Crystal record: PbHgSnS3 (P3m1)

PbHgSnS3 was built from PbCdSnS3 (P3m1; itself made from CdS by substitution) by replacing Cd by Hg.

Method
Quantum ESPRESSO relaxed the cell in PBEsol, with GBRV 1.5 ultrasoft PBEsol pseudopotentials, cutoffs of 60 Ry for the orbitals and 480 Ry for the density, and Gaussian smearing of 0.1 eV. A copy was also relaxed with the machine-learned potential PET-OMat-S, r2SCAN (VASP) and N12 (VASP).

Computing times, on virtual CPUs of a shared Intel Xeon server
Method | k-points | One run
PBEsol (Quantum ESPRESSO) | 11×11×4 | 3 min on 8 CPUs
N12 (VASP) | 11×11×4 | not given
r2SCAN (VASP) | 11×11×4 | not given
HSE06 (VASP) | 10×10×4 | not given
PET-OMat-S | n/a | under 1 s on 1 CPU
One run is the wall time to compute the 6-atom cell from scratch, at fixed geometry with those k-points, plus any analysis of its bands, orbitals and charges, which differs between methods. HSE06 (VASP) takes its exact exchange from every second k-point along each axis.

A machine-learned potential finds that this structure, once disturbed, distorts and gains at least 42 meV per atom. Spin-orbit coupling is left out of the properties listed below, though the crystal holds Hg and Pb. The formation energy's elemental references include the S8 molecule. N12 is a nonseparable gradient functional of the Minnesota family, fitted to molecules and solids. N12 typically makes a semiconductor's gap 0.9 eV too narrow.

Properties
Property | Method and value
Band gap (eV) | PBEsol gives 0.00, N12 gives 0.12
Formation energy (eV/atom) | PBEsol gives −0.356, PET-OMat-S gives −0.303, r2SCAN gives −0.368, N12 gives −0.220
Volume per atom (Å³) | PBEsol gives 23.08, PET-OMat-S gives 24.55, r2SCAN gives 23.98, N12 gives 23.51

It has no band gap in PBEsol.

Stability
At 0 K, PET-OMat-S finds it unstable against strain.

Structure
The crystal is trigonal (P3m1). Its primitive cell in extended XYZ format, in Å:
6
Lattice="4.0585 0 0 -2.0292 3.5147 0 0 0 9.7068" pbc="T T T"
S 0 0 4.678
S 2.029 1.172 8.187
S 0 2.343 1.698
Hg 2.029 1.172 3.192
Sn 0 0 0.106
Pb 0 2.343 6.406

Sn has 6 S at 2.83 to 2.85 Å; Hg has 6 S at 2.77 to 2.78 Å; Pb has 6 S at 2.91 to 2.94 Å.